CoMg5O6 (P3m1)

CoMg5O6 was modelled from CoZn5O6 (P3m1; itself made from ZnO by substitution) by replacing Zn by Mg.

Method
PBEsol: plane-wave DFT (VASP), gave the structure
CHGNet 0.3.0: machine-learned potential, relaxed for itself

Computing times, on virtual CPUs of a shared server
Method | k-points | One run
PBEsol (VASP) | 12×12×2 | 3.8 min on 2 CPUs
CHGNet 0.3.0 | n/a | under 1 s on 1 CPU
One run is the wall time to compute the 12-atom cell from scratch, at fixed geometry with those k-points, plus any analysis of its bands, orbitals and charges, which differs between methods.

PBEsol often misses the gap of magnetic compounds like this one. The spins were started parallel, and another order may lie lower.

Structure
data_CoMg5O6
_symmetry_space_group_name_H-M 'P3m1'
_symmetry_Int_Tables_number 156
_cell_length_a 3.279
_cell_length_b 3.279
_cell_length_c 15.111
_cell_angle_alpha 90
_cell_angle_beta 90
_cell_angle_gamma 120
loop_
_atom_site_label
_atom_site_fract_x
_atom_site_fract_y
_atom_site_fract_z
O1 0.3333 0.6667 0.2963
O2 0 0 0.1318
O3 0.3333 0.6667 0.6279
O4 0 0 0.4603
O5 0.3333 0.6667 0.9631
O6 0 0 0.7955
Co1 0.3333 0.6667 0.1661
Mg1 0 0 0.9996
Mg2 0.3333 0.6667 0.4962
Mg3 0 0 0.3285
Mg4 0.3333 0.6667 0.8314
Mg5 0 0 0.6638

Mg has 4 O at 1.95 to 2.00 Å; Co has 4 O at 1.96 to 1.97 Å.

Properties
Formation energy (eV/atom): PBEsol gives −2.350
Spin moment per atom (μB): PBEsol gives 0.25
Volume per atom (Å³): PBEsol gives 11.73, CHGNet 0.3.0 gives 12.30
Bulk modulus (GPa): CHGNet 0.3.0 gives 100

It has no band gap in PBEsol.

Stability
At 0 K, CHGNet 0.3.0 finds no imaginary vibration in a supercell of 48 atoms.